Relaxed structures: Ga4SeS3

Biaxial strain was applied to Ga4SeS3 in the (0001) plane. Positive strain is tensile. The atoms and the rest of the lattice relaxed, so that the only stress is the imposed one.

Ga4SeS3 (P3m1), -1.6% biaxial strain in the (0001) plane, relaxed in PBE+D3(BJ) (GPAW):
{"group": "P3m1", "cell": {"a": 3.591, "c": 15.713}, "sites": [["Ga", "1b", "1/3", "2/3", 0.6695], ["Ga", "1b", "1/3", "2/3", 0.8257], ["Ga", "1c", "2/3", "1/3", 0.177], ["Ga", "1c", "2/3", "1/3", 0.3328], ["S", "1b", "1/3", "2/3", 0.4035], ["S", "1c", "2/3", "1/3", 0.5991], ["S", "1c", "2/3", "1/3", 0.8965], ["Se", "1b", "1/3", "2/3", 0.0959]]}

Ga4SeS3 (P3m1), -0.8% biaxial strain in the (0001) plane, relaxed in PBE+D3(BJ) (GPAW):
{"group": "P3m1", "cell": {"a": 3.62, "c": 15.643}, "sites": [["Ga", "1b", "1/3", "2/3", 0.6691], ["Ga", "1b", "1/3", "2/3", 0.8261], ["Ga", "1c", "2/3", "1/3", 0.1766], ["Ga", "1c", "2/3", "1/3", 0.3332], ["S", "1b", "1/3", "2/3", 0.4033], ["S", "1c", "2/3", "1/3", 0.5994], ["S", "1c", "2/3", "1/3", 0.8962], ["Se", "1b", "1/3", "2/3", 0.0961]]}

Ga4SeS3 (P3m1), +0.8% biaxial strain in the (0001) plane, relaxed in PBE+D3(BJ) (GPAW):
{"group": "P3m1", "cell": {"a": 3.678, "c": 15.51}, "sites": [["Ga", "1b", "1/3", "2/3", 0.6683], ["Ga", "1b", "1/3", "2/3", 0.8267], ["Ga", "1c", "2/3", "1/3", 0.176], ["Ga", "1c", "2/3", "1/3", 0.3341], ["S", "1b", "1/3", "2/3", 0.4028], ["S", "1c", "2/3", "1/3", 0.5999], ["S", "1c", "2/3", "1/3", 0.8955], ["Se", "1b", "1/3", "2/3", 0.0966]]}

Ga4SeS3 (P3m1), +1.6% biaxial strain in the (0001) plane, relaxed in PBE+D3(BJ) (GPAW):
{"group": "P3m1", "cell": {"a": 3.707, "c": 15.439}, "sites": [["Ga", "1b", "1/3", "2/3", 0.6679], ["Ga", "1b", "1/3", "2/3", 0.8271], ["Ga", "1c", "2/3", "1/3", 0.1756], ["Ga", "1c", "2/3", "1/3", 0.3345], ["S", "1b", "1/3", "2/3", 0.4026], ["S", "1c", "2/3", "1/3", 0.6002], ["S", "1c", "2/3", "1/3", 0.8952], ["Se", "1b", "1/3", "2/3", 0.0969]]}

Ga4SeS3 (P3m1), +1.6% biaxial strain in the (0001) plane, other dimensions held, relaxed in PBE+D3(BJ) (GPAW):
{"group": "P3m1", "cell": {"a": 3.707, "c": 15.581}, "sites": [["Ga", "1b", "1/3", "2/3", 0.6686], ["Ga", "1b", "1/3", "2/3", 0.8266], ["Ga", "1c", "2/3", "1/3", 0.1762], ["Ga", "1c", "2/3", "1/3", 0.3338], ["S", "1b", "1/3", "2/3", 0.4014], ["S", "1c", "2/3", "1/3", 0.6013], ["S", "1c", "2/3", "1/3", 0.8942], ["Se", "1b", "1/3", "2/3", 0.098]]}
